Monoclinic Nb4VC5 from first principles

The starting structure is that of NbC (Fm-3m), with 1/5 of the Nb replaced by V in one ordered arrangement.

r2SCAN: meta-GGA DFT (our DFT code), gave the structure
HSE06: hybrid DFT (our DFT code), at the r2SCAN geometry
PBEsol: plane-wave DFT (our DFT code), relaxed for itself
MACE-MPA-0: machine-learned potential, relaxed for itself

Computing times, on virtual CPUs of a shared AMD EPYC server
Method | k-points | One run
r2SCAN (our DFT code) | 10×10×10 | 2.2 min on 2 CPUs
r2SCAN (VASP) | 10×10×10 | not given
PBEsol (our DFT code) | 10×10×10 | 84 s on 1 CPU
r2SCAN+SOC (our DFT code) | 10×10×10 | 2.4 min on 4 CPUs
HSE06 (our DFT code) | 10×10×10 | 1.9 min on 16 CPUs
HSEsol (our DFT code) | 10×10×10 | 2.4 min on 16 CPUs
MACE-MPA-0 | n/a | under 1 s on 1 CPU
One run is the wall time to compute the 10-atom cell from scratch, at fixed geometry with those k-points, plus any analysis of its bands, orbitals and charges, which differs between methods.

The formation energy's elemental references include diamond-cubic C. HSE06 tends to make a metal's bands too wide and its moments too large, so a GGA is often nearer to measurement. The density of states is a broadened average over interpolated bands, and can be 20% or more from the value at the Fermi level itself.

The crystal is monoclinic (C2/m). Its primitive cell in extended XYZ format, in Å:
10
Lattice="0 -3.1286 0 -5.1956 1.5643 -0.0027 -1.4205 -1.5643 -6.6765" pbc="T T T"
C -3.308 0 -3.34
C -2.781 -1.564 -6.029
C -0.939 -1.564 -1.962
C -5.677 -1.564 -4.717
C -3.835 -1.564 -0.65
V 0 -1.564 0
Nb -2.33 0 -1.298
Nb -1.892 -1.564 -4.069
Nb -4.724 -1.564 -2.61
Nb -4.286 -3.129 -5.381

Property | r2SCAN | HSE06 | PBEsol | MACE-MPA-0
Formation energy (eV/atom) | −0.645 | n/a | −0.583 | −0.516
Volume per atom (Å³) | 10.85 | n/a | 10.61 | 10.99
Bulk modulus (GPa) | n/a | n/a | 313 | 314
Density of states at E_F (states/eV per atom) | 0.37 | 0.30 | 0.39 | n/a
Shear modulus (GPa) | n/a | n/a | 211 | 178
Debye temperature from elasticity (K) | n/a | n/a | 792 | 735
Highest phonon at Γ (cm⁻¹) | n/a | n/a | 675 | 659

It has no band gap in r2SCAN, and the states at the Fermi level are mainly Nb d and V d. It has none in HSE06 or HSEsol either.

At 0 K, PBEsol finds no imaginary vibration at the zone centre.